Relaxed structures: ZrSn

Superlattices of ZrSn and ZrPt were built with (001) interfaces. Each has n planes of Sn and then n of Pt, and n was varied. Each stands free: its atoms and lattice relaxed, so the two kinds of layer share one in-plane lattice. The two pure crystals are given unstrained, in the same structure.

ZrSn (Cmcm), relaxed in PBEsol (our DFT code):
{"group": "Cmcm", "cell": {"a": 3.986, "b": 10.697, "c": 4.201}, "sites": [["Sn", "4c", 0, 0.4032, 0.25], ["Zr", "4c", 0, 0.1357, 0.25]]}

ZrSn (Cmcm), relaxed in SG4 (VASP):
{"group": "Cmcm", "cell": {"a": 3.962, "b": 10.726, "c": 4.214}, "sites": [["Sn", "4c", 0, 0.4049, 0.25], ["Zr", "4c", 0, 0.138, 0.25]]}

Zr2SnPt (Amm2), 1 + 1 superlattice, unstable to distortion according to a learned potential, relaxed in SG4 (VASP):
{"group": "Amm2", "cell": {"a": 4.178, "b": 3.686, "c": 10.673}, "sites": [["Pt", "2a", 0, 0, 0.413], ["Sn", "2b", 0.5, 0, 0.5794], ["Zr", "2a", 0, 0, 0.1558], ["Zr", "2b", 0.5, 0, 0.8518]]}

Zr2SnPt (Amm2), 3 + 3 superlattice, relaxed in PBEsol (our DFT code):
{"group": "Amm2", "cell": {"a": 12.671, "b": 3.713, "c": 10.537}, "sites": [["Pt", "2b", 0.5, 0, 0.5964], ["Pt", "4c", 0.3389, 0, 0.4135], ["Sn", "2a", 0, 0, 0.3944], ["Sn", "4c", 0.1747, 0, 0.5872], ["Zr", "2a", 0, 0, 0.1275], ["Zr", "2b", 0.5, 0, 0.863], ["Zr", "4c", 0.1839, 0, 0.8574], ["Zr", "4c", 0.3487, 0, 0.1513]]}

Zr2SnPt (C2/m), 4 + 4 superlattice, unstable to distortion according to a learned potential, relaxed in PBEsol (our DFT code):
{"group": "C2/m", "cell": {"a": 10.538, "b": 3.768, "c": 16.649, "beta": 91.61}, "sites": [["Pt", "4i", 0.0851, 0.5, 0.3204], ["Pt", "4i", 0.0953, 0.5, 0.5583], ["Sn", "4i", 0.0949, 0.5, 0.0673], ["Sn", "4i", 0.0957, 0.5, 0.8031], ["Zr", "4i", 0.135, 0, 0.2041], ["Zr", "4i", 0.1368, 0, 0.9365], ["Zr", "4i", 0.1407, 0, 0.4392], ["Zr", "4i", 0.152, 0, 0.6712]]}

ZrPt (Cmcm), relaxed in PBEsol (our DFT code):
{"group": "Cmcm", "cell": {"a": 3.386, "b": 10.315, "c": 4.278}, "sites": [["Pt", "4c", 0, 0.4085, 0.25], ["Zr", "4c", 0, 0.1414, 0.25]]}

ZrPt (Cmcm), relaxed in SG4 (VASP):
{"group": "Cmcm", "cell": {"a": 3.375, "b": 10.316, "c": 4.287}, "sites": [["Pt", "4c", 0, 0.4092, 0.25], ["Zr", "4c", 0, 0.1416, 0.25]]}
